Relaxed structures: TcF2Cl2

One point defect at a time was put into TcF2Cl2: Cl vacancy; Tc vacancy. The perfect cell has 30 atoms. Its lattice was held, and the atoms relaxed.

TcF2Cl2 (Cmmm), relaxed in r2SCAN+rVV10:
{"group": "Cmmm", "cell": {"a": 6.787, "b": 7.234, "c": 3.558}, "sites": [["Cl", "4g", 0.2316, 0, 0], ["F", "4j", 0, 0.256, 0.5], ["Tc", "2d", 0, 0, 0.5]]}

TcF2Cl2 (Cmmm), relaxed in rVV10:
{"group": "Cmmm", "cell": {"a": 6.838, "b": 7.231, "c": 3.619}, "sites": [["Cl", "4g", 0.2328, 0, 0], ["F", "4j", 0, 0.26, 0.5], ["Tc", "2d", 0, 0, 0.5]]}

A neutral Cl vacancy in TcF2Cl2 (Cmmm), 30-atom cell, relaxed in r2SCAN+rVV10:
29
Lattice="0 0 7.2338 7.1165 0 0 0 10.1809 -3.6169" pbc="T T T"
F 1.805 6.811 -1.866
F 5.312 6.811 -1.866
Cl 3.558 1.342 0
Cl 0 5.22 0
Cl 3.558 5.209 0
Tc 1.777 6.757 0
Tc 5.34 6.757 0
Cl 0 8.353 0
Cl 3.558 8.393 0
F 1.42 0.287 1.67
F 5.697 0.287 1.67
F 1.783 3.4 1.765
F 5.334 3.4 1.765
F 1.805 6.811 1.866
F 5.312 6.811 1.866
Cl 3.558 1.819 3.617
Cl 0 1.869 3.617
Tc 1.78 3.402 3.617
Tc 5.336 3.402 3.617
Cl 0 4.973 3.617
Cl 3.558 4.973 3.617
Cl 0 8.411 3.617
Cl 3.558 8.388 3.617
Tc 1.822 9.846 3.617
Tc 5.294 9.846 3.617
F 1.783 3.4 5.469
F 5.334 3.4 5.469
F 1.42 0.287 5.563
F 5.697 0.287 5.563

A neutral Cl vacancy in TcF2Cl2 (Cmmm), 30-atom cell, relaxed in rVV10:
29
Lattice="0 0 7.2307 7.2386 0 0 0 10.2572 -3.6153" pbc="T T T"
F 1.831 6.87 -1.889
F 5.408 6.87 -1.889
Cl 3.619 1.513 0
Cl 0 5.268 0
Cl 3.619 5.259 0
Tc 1.809 6.847 0
Tc 5.429 6.847 0
Cl 0 8.439 0
Cl 3.619 8.466 0
F 1.794 3.407 1.734
F 5.445 3.407 1.734
F 1.676 0.115 1.851
F 5.562 0.115 1.851
F 1.831 6.87 1.889
F 5.408 6.87 1.889
Cl 0 1.843 3.615
Cl 3.619 1.827 3.615
Tc 1.808 3.414 3.615
Tc 5.431 3.414 3.615
Cl 0 5.015 3.615
Cl 3.619 5.006 3.615
Cl 0 8.581 3.615
Cl 3.619 8.608 3.615
Tc 1.86 10.047 3.615
Tc 5.378 10.047 3.615
F 1.676 0.115 5.38
F 5.562 0.115 5.38
F 1.794 3.407 5.497
F 5.445 3.407 5.497

A neutral Tc vacancy in TcF2Cl2 (Cmmm), 30-atom cell, relaxed in r2SCAN+rVV10:
29
Lattice="0 0 7.2338 7.1165 0 0 0 10.1809 -3.6169" pbc="T T T"
F 1.747 6.725 -1.819
F 5.34 6.684 -1.811
F 5.225 10.019 -1.729
Cl 3.534 1.251 0.013
Cl 6.679 1.64 0.013
Cl 3.527 5.187 0.013
Cl 7.091 5.18 0.013
Tc 1.742 6.772 0.013
Tc 5.307 6.781 0.013
Cl 3.517 8.334 0.013
Cl 7.097 8.333 0.013
F 2.229 0.707 1.28
F 1.756 3.417 1.796
F 5.263 3.452 1.796
F 1.747 6.725 1.845
F 5.34 6.684 1.837
F 5.225 10.019 1.755
Cl 3.554 1.824 3.63
Cl 7.088 1.803 3.63
Tc 1.766 3.368 3.63
Tc 5.319 3.371 3.63
Cl 3.523 4.96 3.63
Cl 7.1 4.952 3.63
Cl 3.723 8.315 3.63
Cl 7.014 8.693 3.63
Tc 5.156 10.088 3.63
F 1.756 3.417 5.464
F 5.263 3.452 5.464
F 2.229 0.707 5.98

A neutral Tc vacancy in TcF2Cl2 (Cmmm), 30-atom cell, relaxed in rVV10:
29
Lattice="0 0 7.2307 7.2386 0 0 0 10.2572 -3.6153" pbc="T T T"
F 1.788 6.819 -1.848
F 5.441 6.766 -1.841
F 5.314 10.134 -1.695
Cl 3.547 1.266 0.013
Cl 6.832 1.63 0.013
Cl 3.597 5.246 0.013
Cl 7.231 5.24 0.013
Tc 1.787 6.86 0.013
Tc 5.413 6.859 0.013
Cl 3.596 8.435 0.013
Cl 7.228 8.44 0.013
F 2.204 0.581 1.497
F 5.314 10.134 1.721
F 1.786 3.422 1.768
F 5.376 3.465 1.766
F 1.788 6.819 1.874
F 5.441 6.766 1.867
Cl 3.621 1.815 3.628
Cl 7.207 1.788 3.628
Tc 1.794 3.368 3.628
Tc 5.404 3.371 3.628
Cl 3.581 4.989 3.628
Cl 7.228 4.984 3.628
Cl 3.791 8.406 3.628
Cl 7.101 8.747 3.628
Tc 5.248 10.186 3.628
F 1.786 3.422 5.488
F 5.376 3.465 5.491
F 2.204 0.581 5.759
